Relaxed structures: ScHfAg4

Films of ScHfAg4 were cut with (110) or (101) faces. Each has the bulk's composition, and bare surfaces. The in-plane lattice was held at the bulk's, and all atoms relaxed.

The (110) surface of ScHfAg4 (P4/mmm), 9.9 Å film, relaxed in r2SCAN:
24
Lattice="8.8735 0 0 0 4.9951 0 0 0 20.4332" pbc="T T F"
Sc 0 2.498 6.364
Ag 1.497 0 6.513
Ag 7.377 0 6.513
Ag 2.962 2.498 6.479
Ag 5.911 2.498 6.479
Hf 4.437 0 6.595
Ag 1.458 2.498 8.919
Hf 4.437 2.498 8.886
Ag 7.415 2.498 8.919
Sc 0 0 8.954
Ag 2.934 0 9.06
Ag 5.939 0 9.06
Ag 2.934 2.498 11.373
Ag 5.939 2.498 11.373
Ag 1.458 0 11.514
Hf 4.437 0 11.547
Ag 7.415 0 11.514
Sc 0 2.498 11.48
Hf 4.437 2.498 13.838
Ag 1.497 2.498 13.92
Ag 7.377 2.498 13.92
Ag 2.962 0 13.955
Ag 5.911 0 13.955
Sc 0 0 14.069

The (110) surface of ScHfAg4 (P4/mmm), 9.9 Å film, relaxed in PBEsol:
24
Lattice="8.7803 0 0 0 4.9556 0 0 0 20.4332" pbc="T T F"
Sc 0 2.478 6.386
Ag 2.932 2.478 6.492
Ag 5.848 2.478 6.492
Ag 1.477 0 6.564
Hf 4.39 0 6.624
Ag 7.303 0 6.564
Ag 1.444 2.478 8.911
Hf 4.39 2.478 8.887
Ag 7.337 2.478 8.911
Sc 0 0 8.982
Ag 2.904 0 9.083
Ag 5.877 0 9.083
Ag 2.904 2.478 11.35
Ag 5.877 2.478 11.35
Ag 1.444 0 11.522
Hf 4.39 0 11.546
Ag 7.337 0 11.522
Sc 0 2.478 11.452
Hf 4.39 2.478 13.809
Ag 2.932 0 13.941
Ag 5.848 0 13.941
Ag 1.477 2.478 13.869
Ag 7.303 2.478 13.869
Sc 0 0 14.047

The (101) surface of ScHfAg4 (P4/mmm), 13.0 Å film, relaxed in r2SCAN:
24
Lattice="9.5506 0 0 0 3.5321 0 0 0 24.9234" pbc="T T F"
Ag 5.41 0 6.515
Ag 0.743 1.766 6.491
Sc 8.247 0 7.487
Hf 3.479 1.766 7.56
Ag 1.407 0 8.61
Ag 6.224 1.766 8.586
Ag 8.955 1.766 9.727
Ag 4.203 0 9.765
Sc 6.923 0 10.81
Hf 2.143 1.766 10.82
Ag 0.096 0 11.917
Ag 4.884 1.766 11.938
Ag 2.895 0 13.007
Ag 7.657 1.766 12.985
Sc 5.618 0 14.114
Hf 0.847 1.766 14.104
Ag 8.338 0 15.158
Ag 3.585 1.766 15.197
Ag 1.584 0 16.313
Ag 6.317 1.766 16.338
Sc 4.294 0 17.437
Hf 9.062 1.766 17.363
Ag 7.131 0 18.408
Ag 2.247 1.766 18.432

The (101) surface of ScHfAg4 (P4/mmm), 13.0 Å film, relaxed in PBEsol:
24
Lattice="9.4537 0 0 0 3.5041 0 0 0 24.9234" pbc="T T F"
Ag 5.387 0 6.572
Ag 0.766 1.752 6.552
Sc 8.177 0 7.525
Hf 3.456 1.752 7.598
Ag 1.404 0 8.649
Ag 6.174 1.752 8.631
Ag 8.874 1.752 9.742
Ag 4.174 0 9.78
Sc 6.862 0 10.826
Hf 2.131 1.752 10.831
Ag 0.098 0 11.919
Ag 4.838 1.752 11.938
Ag 2.862 0 13.004
Ag 7.576 1.752 12.985
Sc 5.551 0 14.097
Hf 0.829 1.752 14.092
Ag 8.24 0 15.143
Ag 3.539 1.752 15.182
Ag 1.556 0 16.274
Ag 6.24 1.752 16.292
Hf 8.957 1.752 17.325
Sc 4.237 0 17.399
Ag 7.026 0 18.351
Ag 2.194 1.752 18.372
